Hf4ZrAg5 (P4/mmm)

This crystal was built from Sc4ZrAg5 (P4/mmm) by replacing Sc by Hf.

Method
The geometry is from r2SCAN (our DFT code, 500 eV cutoff) under symmetry constraints. Values from the hybrid HSE06 (our DFT code), PBEsol (our DFT code) and the machine-learned potential PET-OMat-S follow a separate relaxation.

Computing times, on virtual CPUs of a shared AMD EPYC server
Method | k-points | One run
r2SCAN (our DFT code) | 9×9×2 | 61 s on 1 CPU
r2SCAN (VASP) | 9×9×2 | not given
PBEsol (our DFT code) | 9×9×2 | 42 s on 1 CPU
r2SCAN+SOC (our DFT code) | 9×9×2 | 64 s on 4 CPUs
HSE06 (our DFT code) | 9×9×2 | 63 s on 8 CPUs
HSE12s (our DFT code) | 9×9×2 | 48 s on 8 CPUs
PET-OMat-S | n/a | under 1 s on 1 CPU
One run is the wall time to compute the 10-atom cell from scratch, at fixed geometry with those k-points, plus any analysis of its bands, orbitals and charges, which differs between methods.

The cell's proportions changed by 37% as it relaxed. HSE06 tends to make a metal's bands too wide and its moments too large, so a GGA is often nearer to measurement. The density of states is a broadened average over interpolated bands, and can be 20% or more from the value at the Fermi level itself.

Properties
Property | r2SCAN | HSE06 | PBEsol | PET-OMat-S
Formation energy (eV/atom) | 0.085 | 0.140 | 0.002 | 0.038
Volume per atom (Å³) | 19.32 | 19.62 | 18.76 | 19.58
Bulk modulus (GPa) | n/a | n/a | 122 | 105
Density of states at E_F (states/eV per atom) | 0.96 | 0.85 | 0.95 | n/a
Shear modulus (GPa) | n/a | n/a | 26 | 23
Highest phonon at Γ (cm⁻¹) | n/a | n/a | 171 | 156

It has no band gap in r2SCAN. It has none in HSE06 or HSE12s either. With 12×12×3 k-points in place of 9×9×2, r2SCAN gives a density of states at E_F of 1.07 states/eV per atom.

Stability
At 0 K, r2SCAN finds it unstable against strain, though PBEsol finds no imaginary vibration at the zone centre. In r2SCAN it is unstable against its elements.

Structure
The crystal is tetragonal (P4/mmm). Its primitive cell in fractional coordinates:
a, b, c = 3.033, 3.033, 21.004 Å; α, β, γ = 90°, 90°, 90°
Hf 0 0 0.2014
Hf 0 0 0.7986
Hf 0 0 0.4004
Hf 0 0 0.5996
Zr 0 0 0
Ag 0.5 0.5 0.5
Ag 0.5 0.5 0.1025
Ag 0.5 0.5 0.8975
Ag 0.5 0.5 0.3011
Ag 0.5 0.5 0.6989